Relaxed structures: Au

Films of Au were cut with (001), (110), (111) or (311) faces. Each has the bulk's composition, and bare surfaces. The in-plane lattice was held at the bulk's, and all atoms relaxed.

The (001) surface of Au (Fm-3m), 12.5 Å film, relaxed in PBE (Quantum ESPRESSO):
6
Lattice="2.9385 0 0 0 2.9385 0 0 0 23.3877" pbc="T T F"
Au 1.469 1.469 6.532
Au 0 0 8.582
Au 1.469 1.469 10.657
Au 0 0 12.73
Au 1.469 1.469 14.806
Au 0 0 16.856

The (110) surface of Au (Fm-3m), 13.2 Å film, relaxed in PBE (Quantum ESPRESSO):
9
Lattice="2.9385 0 0 0 4.1556 0 0 0 24.7524" pbc="T T F"
Au 1.469 2.078 6.611
Au 0 0 7.877
Au 1.469 2.078 9.48
Au 0 0 10.896
Au 1.469 2.078 12.376
Au 0 0 13.856
Au 1.469 2.078 15.272
Au 0 0 16.875
Au 1.469 2.078 18.141

The (111) surface of Au (Fm-3m), 12.0 Å film, relaxed in PBE (Quantum ESPRESSO):
5
Lattice="2.9385 0 0 -1.4692 2.5448 0 0 0 22.5958" pbc="T T F"
Au 1.469 0.848 6.519
Au 0 1.697 8.929
Au 0 0 11.298
Au 1.469 0.848 13.667
Au 0 1.697 16.076

The (311) surface of Au (Fm-3m), 12.5 Å film, relaxed in PBE (Quantum ESPRESSO):
10
Lattice="2.9385 0 0 -1.4692 4.8729 0 0 0 24.2752" pbc="T T F"
Au 0 2.604 6.647
Au 1.469 0.395 7.634
Au 1.469 3.162 9.041
Au 0 0.926 10.248
Au 0 3.56 11.513
Au 1.469 1.313 12.762
Au 1.469 3.947 14.027
Au 0 1.711 15.235
Au 0 4.478 16.641
Au 1.469 2.268 17.628
